Relaxed structures: Sr2MgIrO6

In Sr2MgIrO6, every Ir atom was replaced by Mo, W or Re. Each began in the structure of Sr2MgIrO6, and the atoms and the lattice relaxed within its symmetry.

Sr2MgMoO6 (Fm-3m), unstable to distortion according to a learned potential, relaxed in PBE:
{"group": "Fm-3m", "cell": {"a": 7.968}, "sites": [["Mg", "4a", 0, 0, 0], ["Mo", "4b", 0, 0, 0.5], ["O", "24e", 0, 0, 0.2586], ["Sr", "8c", 0.25, 0.25, 0.25]]}

Sr2MgWO6 (Fm-3m), unstable to distortion according to a learned potential, relaxed in PBE:
{"group": "Fm-3m", "cell": {"a": 7.986}, "sites": [["Mg", "4a", 0, 0, 0], ["O", "24e", 0, 0, 0.2585], ["Sr", "8c", 0.25, 0.25, 0.25], ["W", "4b", 0, 0, 0.5]]}
